Orthorhombic MnHfO3 from first principles

The starting structure is Materials Project mp-754657. With Hf_pv and the usual pseudopotentials for O and N, hafnium's oxides and nitrides have formation energies up to about 0.1 eV per atom more negative than with more precise ones.

VASP relaxed the atoms and the lattice in PBE+U, with PBE PAW potentials (O, Mn_pv, Hf_pv), a 520 eV cutoff, Gaussian smearing of 0.05 eV, U = 3.9 eV on Mn d and 4×3×4 k-points along the computed cell's own vectors. r2SCAN was run once at that geometry, with no U, from the same starting spins. The spins are collinear and spin–orbit coupling is left out, so no moment has an orbital part. An atom's moment is the part within a sphere round it, so the atoms' moments needn't add up to the cell's. In a test, such moments on V to Ni lay typically 0.2 to 0.4 μB from measured ordered moments. In a test, a search of spin orders like the one below ended with antiparallel spins for three in four known antiferromagnets, and with parallel ones for seven in eight ferromagnets.

Computing times, on virtual CPUs of a shared Intel Xeon server
Method | k-points | Work | Runs | Total CPU time
PBE+U (VASP) | 4×3×4 | 1 cell of 20 atoms, relaxed | 6 | 85 min
r2SCAN (VASP) | 4×3×4 | 1 cell of 20 atoms, fixed geometry | 1 | 36 min
A total includes any relaxation, mostly from another method's geometry, and further runs for band edges, spin states, other properties or references, whose cells and meshes can differ.

The PBE+U formation energy is against the pure elements, each relaxed by the same method but with no U on Mn. It includes the fitted corrections of Wang et al. (2021) that the Materials Project uses: −0.687 eV for each O and −1.668 eV for each Mn. In a test on known compounds, such values lay typically 0.05 eV per atom from measured enthalpies, and over 0.18 in one case of ten. It doesn't show whether the crystal is stable against other compounds.

The crystal is orthorhombic (Pnma). Its 20-atom cell in POSCAR format:
MnHfO3
1.0
5.5982 0 0
0 7.9026 0
0 0 5.4131
O Mn Hf
12 4 4
Direct
0.4377 0.75 0.8774
0.9377 0.75 0.6226
0.0623 0.25 0.3774
0.5623 0.25 0.1226
0.1849 0.4344 0.8198
0.1849 0.0656 0.8198
0.6849 0.4344 0.6802
0.6849 0.0656 0.6802
0.3151 0.9344 0.3198
0.3151 0.5656 0.3198
0.8151 0.9344 0.1802
0.8151 0.5656 0.1802
0.4556 0.25 0.5065
0.5444 0.75 0.4935
0.9556 0.25 0.9935
0.0444 0.75 0.0065
0.5 0 0
0.5 0.5 0
0 0 0.5
0 0.5 0.5

Spin moments in μB, in the same order of atoms:
PBE+U: 0.01 −0.01 −0.01 0.01 −0.01 −0.01 0.01 0.01 0.01 0.01 −0.01 −0.01 4.61 4.61 −4.61 −4.61 0.00 0.00 0.00 0.00
r2SCAN: 0.02 −0.02 −0.02 0.02 −0.02 −0.02 0.02 0.02 0.02 0.02 −0.02 −0.02 4.53 4.53 −4.53 −4.53 0.00 0.00 0.00 0.00

Net spin moment of the 20-atom cell: PBE+U gives 0.00 μB, r2SCAN gives 0.00 μB
Formation energy: PBE+U gives −3.175 eV/atom
Volume: PBE+U gives 11.97 Å³ per atom

In PBE+U the state given has antiparallel spins that cancel, and a gap at the computed k-points. Its spins started with sizes of 5 μB on Mn. The crystal was first relaxed from a start with parallel spins, and two other patterns of signs were then tried at that geometry. The lower lay 11 meV per atom of Mn below the first state, so it was relaxed in its turn and is the one given. The first had parallel spins, with a net moment of 20.00 μB for this cell. An order that wasn't tried may lie lower. The relaxation kept the symmetry of the atoms and their starting spins. Any distortions of under 0.02 Å were then averaged out.